CoIr3Sb4TeSe3 (R3)

This crystal was built from IrAsTe (P213) by replacing 75% of the Te by Se in an ordered pattern, then replacing As by Sb, then replacing 25% of the Ir by Co in an ordered pattern.

HSE06: hybrid DFT (our DFT code), gave the structure
r2SCAN: meta-GGA DFT (our DFT code), relaxed for itself
optB88-vdW+U: plane-wave DFT (VASP; U = 3.32 eV on Co d), at the HSE06 geometry

Computing times, on virtual CPUs of a shared AMD EPYC server
Method | k-points | One run
HSE06 (our DFT code) | 3×3×3 | 76 s on 2 CPUs
r2SCAN (our DFT code) | 4×4×4 | 52 s on 1 CPU
optB88-vdW+U (VASP) | 4×4×4 | not given
MS2 (VASP) | 4×4×4 | not given
revPBE0 (VASP) | 2×2×2 | not given
One run is the wall time to compute the 12-atom cell from scratch, at fixed geometry with those k-points, plus any analysis of its bands, orbitals and charges, which differs between methods. Semilocal runs correct the energies, forces and stresses of HSE06 (our DFT code) for a coarse k-mesh, and a single run's time leaves them out.

The properties listed below are for a state with no moment on Co. Spin-orbit coupling is left out of the properties listed below, though the crystal holds Ir, Sb and Te. The HSE06 k-mesh is coarse, which can put its gap about 0.05 eV off.

The crystal is trigonal (R3). Its primitive cell in extended XYZ format, in Å:
12
Lattice="6.2175 -0.0233 -0.0233 -0.0233 6.2175 -0.0233 -0.0233 -0.0233 6.2175" pbc="T T T"
Sb 3.893 3.893 3.893
Sb 5.441 2.286 0.714
Sb 0.714 5.441 2.286
Sb 2.286 0.714 5.441
Te 2.327 2.327 2.327
Se 0.712 3.866 5.465
Se 5.465 0.712 3.866
Se 3.866 5.465 0.712
Co 6.128 6.128 6.128
Ir 3.132 -0.018 3.079
Ir 3.079 3.132 -0.018
Ir -0.018 3.079 3.132

Property | Method and value
Band gap (eV) | HSE06 gives 1.35, r2SCAN gives 0.78, optB88-vdW+U gives 0.63
Formation energy (eV/atom) | HSE06 gives −0.518, r2SCAN gives −0.422
Volume per atom (Å³) | HSE06 gives 20.03, r2SCAN gives 20.36
Harmonic-mean electron mass (m_e) | r2SCAN gives 0.416, optB88-vdW+U gives 0.415

In HSE06 the gap is indirect. revPBE0 typically makes a semiconductor's gap 0.6 eV too wide. The hybrid revPBE0 in the program VASP disagrees on the band gap, giving 2.10 eV.

At 0 K, HSE06 finds no imaginary vibration at the zone centre. Its HSE06 energy of mixing from Ir4Sb4TeSe3 and Co4Sb4TeSe3 in the R3 structure is +15 meV/atom.